Ta3W3Cr2 (Immm)

Ta3W3Cr2 was derived from Ta3W3Mo2 (Immm) by replacing Mo by Cr.

r2SCAN: meta-GGA DFT, gave the structure
HSE06: hybrid DFT, relaxed for itself
PBEsol: plane-wave DFT, relaxed for itself
MACE-MPA-0: machine-learned potential, relaxed for itself

Computing times, on virtual CPUs of a shared AMD EPYC server
Method | k-points | One run
r2SCAN | 12×12×12 | 3.6 min on 2 CPUs
PBEsol | 12×12×12 | 2.3 min on 1 CPU
r2SCAN+rVV10 | 12×12×12 | 2.3 min on 2 CPUs
HSE06 | 10×10×10 | 1.7 min on 16 CPUs
MACE-MPA-0 | n/a | 1.1 s on 1 CPU
One run is the wall time to compute the 8-atom cell from scratch, at fixed geometry with those k-points, plus any analysis of its bands, orbitals and charges, which differs between methods.

The properties listed below are for a state with no moment on Cr. HSE06 tends to make a metal's bands too wide and its moments too large, so a GGA is often nearer to measurement. The density of states is a broadened average over interpolated bands, and can be 20% or more from the value at the Fermi level itself.

The crystal is orthorhombic (Immm). Its primitive cell in POSCAR format:
Ta3W3Cr2
1.0
0 0 3.1607
0 4.5138 0
-8.7373 -2.2569 -1.5803
Cr Ta W
2 3 3
Direct
0.7521 0.7521 0.5043
0.2479 0.2479 0.4957
0 0 0
0.1314 0.6314 0.2627
0.8686 0.3686 0.7373
0.5 0.5 0
0.3652 0.8652 0.7304
0.6348 0.1348 0.2696

At 0 K, PBEsol finds no imaginary vibration at the zone centre. In r2SCAN it is unstable against its elements.

Property | Method and value
Formation energy (eV/atom) | r2SCAN gives 0.063, HSE06 gives 0.244, PBEsol gives −0.001, MACE-MPA-0 gives −0.025
Volume per atom (Å³) | r2SCAN gives 15.58, HSE06 gives 15.54, PBEsol gives 15.32, MACE-MPA-0 gives 15.80
Bulk modulus (GPa) | PBEsol gives 260, MACE-MPA-0 gives 291
Density of states at E_F (states/eV per atom) | r2SCAN gives 0.53, HSE06 gives 0.43, PBEsol gives 0.55
Shear modulus (GPa) | PBEsol gives 110, MACE-MPA-0 gives 121
Debye temperature from elasticity (K) | PBEsol gives 349, MACE-MPA-0 gives 368
Highest phonon at Γ (cm⁻¹) | PBEsol gives 308, MACE-MPA-0 gives 279

It has no band gap in r2SCAN, and the states at the Fermi level are mainly Cr d, W d and Ta d. It has none in HSE06 either.